Relaxed structures: Ti2Nb5

Films of Ti2Nb5 with (110) faces were cut to different thicknesses. Each has the bulk's composition, and bare surfaces. Indices refer to the conventional cell of the ordered crystal (C2/m). On the cubic axes of the simpler crystal in which Ti and Nb aren't told apart, (110) is of the type {431}. The in-plane lattice was held at the bulk's, and all atoms relaxed.

The (110) surface of Ti2Nb5 (C2/m), 4.5 Å film, relaxed in PBE (Quantum ESPRESSO):
7
Lattice="2.8538 -0.0001 0 -0.9508 9.725 0 0 0 16.8528" pbc="T T F"
Nb 2.084 1.325 6.816
Nb -0.019 3.871 7.258
Ti 0.918 6.508 7.789
Nb 1.903 9.175 8.426
Ti 0.985 2.117 9.064
Nb 1.922 4.754 9.595
Nb -0.181 7.299 10.037

The (110) surface of Ti2Nb5 (C2/m), 9.0 Å film, relaxed in PBE (Quantum ESPRESSO):
14
Lattice="2.8538 -0.0001 0 -0.9508 9.725 0 0 0 21.3513" pbc="T T F"
Nb 2.095 1.361 6.753
Nb -0.003 3.842 7.265
Ti 0.85 6.454 7.826
Nb -0.896 9.214 8.424
Ti 0.974 2.064 9.136
Nb 1.961 4.709 9.675
Nb -0.078 7.347 10.252
Nb 1.981 0.177 11.099
Nb -0.058 2.815 11.677
Ti 0.929 5.46 12.216
Nb 1.848 8.035 12.927
Ti 1.053 1.07 13.525
Nb 1.906 3.681 14.086
Nb -0.192 6.163 14.598

The (110) surface of Ti2Nb5 (C2/m), 13.5 Å film, relaxed in PBE (Quantum ESPRESSO):
21
Lattice="2.8538 -0.0001 0 -0.9508 9.725 0 0 0 25.8497" pbc="T T F"
Nb 2.106 1.374 6.74
Nb 0.004 3.853 7.274
Ti 0.886 6.446 7.85
Nb -0.893 9.209 8.415
Ti 0.985 2.055 9.125
Nb 1.97 4.692 9.703
Nb -0.074 7.334 10.256
Nb 1.967 0.189 11.061
Nb -0.096 2.805 11.68
Ti 0.94 5.447 12.229
Nb 1.903 8.074 12.925
Ti 0.963 0.976 13.621
Nb 1.999 3.618 14.169
Nb -0.064 6.234 14.788
Nb 1.026 8.814 15.594
Nb -0.067 1.731 16.147
Ti 0.918 4.368 16.725
Nb 1.845 6.939 17.435
Ti 0.066 9.702 18
Nb 1.899 2.57 18.576
Nb -0.203 5.049 19.109
